Relaxed structures: Au

Films of Au with (11-20) faces were cut to different thicknesses. Each has the bulk's composition, and bare surfaces. The in-plane lattice was held at the bulk's, and all atoms relaxed.

The (11-20) surface of Au (P63/mmc), 4.3 Å film, relaxed in r2SCAN (VASP):
6
Lattice="4.8481 0 0 0 5.021 0 0 0 15.866" pbc="T T F"
Au 1.212 0.692 6.546
Au 3.636 4.329 6.546
Au 3.636 1.808 7.933
Au 1.212 3.213 7.933
Au 1.212 0.692 9.32
Au 3.636 4.329 9.32

The (11-20) surface of Au (P63/mmc), 4.3 Å film, relaxed in PBEsol (GPAW):
6
Lattice="4.7992 0 0 0 4.9999 0 0 0 15.866" pbc="T T F"
Au 1.2 0.716 6.551
Au 3.599 4.284 6.551
Au 3.599 1.775 7.933
Au 1.2 3.225 7.933
Au 1.2 0.716 9.315
Au 3.599 4.284 9.315

The (11-20) surface of Au (P63/mmc), 5.7 Å film, relaxed in r2SCAN (VASP):
8
Lattice="4.8481 0 0 0 5.021 0 0 0 17.299" pbc="T T F"
Au 1.212 0.695 6.688
Au 3.636 4.326 6.688
Au 3.636 1.81 7.67
Au 1.212 3.212 7.67
Au 1.212 0.701 9.629
Au 3.636 4.32 9.629
Au 3.636 1.815 10.611
Au 1.212 3.206 10.611

The (11-20) surface of Au (P63/mmc), 5.7 Å film, relaxed in PBEsol (GPAW):
8
Lattice="4.7992 0 0 0 4.9999 0 0 0 17.299" pbc="T T F"
Au 1.2 0.725 6.655
Au 3.599 4.275 6.655
Au 3.599 1.765 7.768
Au 1.2 3.235 7.768
Au 1.2 0.735 9.531
Au 3.599 4.265 9.531
Au 3.599 1.775 10.644
Au 1.2 3.225 10.644

The (11-20) surface of Au (P63/mmc), 7.2 Å film, relaxed in r2SCAN (VASP):
10
Lattice="4.8481 0 0 0 5.021 0 0 0 18.732" pbc="T T F"
Au 1.212 0.724 6.591
Au 3.636 4.297 6.591
Au 3.636 1.759 7.792
Au 1.212 3.262 7.792
Au 1.212 0.831 9.366
Au 3.636 4.19 9.366
Au 3.636 1.759 10.94
Au 1.212 3.262 10.94
Au 1.212 0.724 12.141
Au 3.636 4.297 12.141

The (11-20) surface of Au (P63/mmc), 7.2 Å film, relaxed in PBEsol (GPAW):
10
Lattice="4.7992 0 0 0 4.9999 0 0 0 18.732" pbc="T T F"
Au 1.2 0.739 6.589
Au 3.599 4.261 6.589
Au 3.599 1.734 7.824
Au 1.2 3.266 7.824
Au 1.2 0.824 9.366
Au 3.599 4.176 9.366
Au 3.599 1.734 10.908
Au 1.2 3.266 10.908
Au 1.2 0.739 12.143
Au 3.599 4.261 12.143

The (11-20) surface of Au (P63/mmc), 8.6 Å film, relaxed in r2SCAN (VASP):
12
Lattice="4.8481 0 0 0 5.021 0 0 0 20.165" pbc="T T F"
Au 1.212 0.713 6.591
Au 3.636 4.308 6.591
Au 3.636 1.764 7.766
Au 1.212 3.257 7.766
Au 1.212 0.855 9.423
Au 3.636 4.166 9.423
Au 3.636 1.655 10.742
Au 1.212 3.366 10.742
Au 1.212 0.747 12.399
Au 3.636 4.274 12.399
Au 3.636 1.798 13.574
Au 1.212 3.223 13.574

The (11-20) surface of Au (P63/mmc), 8.6 Å film, relaxed in PBEsol (GPAW):
12
Lattice="4.7992 0 0 0 4.9999 0 0 0 20.165" pbc="T T F"
Au 1.2 0.731 6.592
Au 3.599 4.269 6.592
Au 3.599 1.735 7.807
Au 1.2 3.265 7.807
Au 1.2 0.845 9.411
Au 3.599 4.155 9.411
Au 3.599 1.655 10.754
Au 1.2 3.345 10.754
Au 1.2 0.765 12.358
Au 3.599 4.235 12.358
Au 3.599 1.769 13.573
Au 1.2 3.231 13.573
